Magnetic moments of Sr4Co6WO16 (Fmm2)

The starting structure is that of Sr4Al6WO16 (I-43m), with Al replaced by Co.

Method
VASP relaxed the atoms and the lattice in PBE+U, with PBE PAW potentials (O, Co, Sr_sv, W_sv), a 520 eV cutoff, Gaussian smearing of 0.05 eV, U = 3.32 eV on Co d, U = 6.2 eV on W d and 3×3×3 k-points along the computed cell's own vectors. r2SCAN was run once at that geometry, with no U, from the same starting spins. The spins are collinear and spin–orbit coupling is left out, so no moment has an orbital part. An atom's moment is the part within a sphere round it, so the atoms' moments needn't add up to the cell's. In a test, such moments on V to Ni lay typically 0.2 to 0.4 μB from measured ordered moments. In a test, a search of spin orders like the one below ended with antiparallel spins for three in four known antiferromagnets, and with parallel ones for seven in eight ferromagnets.

Computing times, on virtual CPUs of a shared Intel Xeon server
Method | k-points | Work | Runs | Total CPU time
PBE+U (VASP) | 3×3×3 | 1 cell of 27 atoms, relaxed | 14 | 16 h
r2SCAN (VASP) | 3×3×3 | 1 cell of 27 atoms, fixed geometry | 1 | 2.6 h
A total includes any relaxation, mostly from another method's geometry, and further runs for band edges, spin states, other properties or references, whose cells and meshes can differ.

A machine-learned potential finds that the relaxed structure, once disturbed, distorts and gains about 10 meV per atom or more. The PBE+U formation energy is against the pure elements, each relaxed by the same method but with no U on Co or W. It includes the fitted corrections of Wang et al. (2021) that the Materials Project uses: −0.687 eV for each O, −1.638 eV for each Co and −4.438 eV for each W. In a test on known compounds, such values lay typically 0.05 eV per atom from measured enthalpies, and over 0.18 in one case of ten. It doesn't show whether the crystal is stable against other compounds.

Results
Property | Method and value
Net spin moment of the 27-atom cell | PBE+U gives 0.00 μB, r2SCAN gives 0.03 μB
Formation energy | PBE+U gives −2.054 eV/atom
Volume | PBE+U gives 17.37 Å³ per atom

In PBE+U the state given has antiparallel spins that cancel, and a gap at the computed k-points. Its spins started with sizes of 0.6 μB on Co. The crystal was first relaxed from a start with parallel spins, and two other patterns of signs were then tried at that geometry. The lower lay 218 meV per atom of Co below the first state, so it was relaxed in its turn and is the one given. The first had parallel spins, with a net moment of 21.43 μB for this cell. An order that wasn't tried may lie lower. The relaxation kept the symmetry of the atoms and their starting spins. Any distortions of under 0.02 Å were then averaged out. The crystal started in the space group I-43m and ended in Fmm2. That change may belong to this one state at 0 K, and need not be seen in a sample. r2SCAN reached another spin state than PBE+U did.

Structure
The crystal is orthorhombic (Fmm2). Its 27-atom cell in extended XYZ format, in Å:
27
Lattice="-4.893 4.893 4.9022 4.893 -4.893 4.9022 4.8883 4.8883 -4.9022" pbc="T T T"
O 4.846 -1.674 1.692
O 0.041 3.173 3.2
O 4.847 1.716 -1.702
O 1.682 1.682 4.968
O 1.669 4.936 1.692
O 1.716 4.847 -1.702
O 3.207 3.207 0.065
O -1.674 4.846 1.692
O -1.67 1.67 4.88
O 3.173 0.041 3.2
O 1.67 -1.67 4.88
O 3.844 3.844 3.827
O 3.849 -3.849 5.908
O -3.849 3.849 5.908
O 1.044 1.044 8.729
O 4.936 1.669 1.692
Co 4.886 2.447 0.021
Co -0.002 4.891 2.452
Co 2.447 4.886 0.021
Co 0.002 2.442 4.923
Co 4.891 -0.002 2.452
Co 2.442 0.002 4.923
Sr -2.394 2.394 2.436
Sr 2.439 2.439 -2.414
Sr 2.449 2.449 2.488
Sr 2.394 -2.394 2.436
W 0 0 9.77

Spin moments in μB, in the same order of atoms:
PBE+U: −0.03 0.30 0.30 0.00 0.03 −0.30 0.00 0.03 0.00 −0.30 0.00 0.00 0.00 0.00 0.00 −0.03 2.89 2.95 −2.89 2.89 −2.95 −2.89 0.00 0.00 0.00 0.00 0.00
r2SCAN: −0.11 −0.21 −0.21 0.00 0.11 0.21 0.00 0.11 0.00 0.21 0.00 0.00 0.00 0.00 0.00 −0.11 −2.73 −1.91 2.73 −2.73 1.94 2.73 0.00 0.00 0.00 0.00 0.00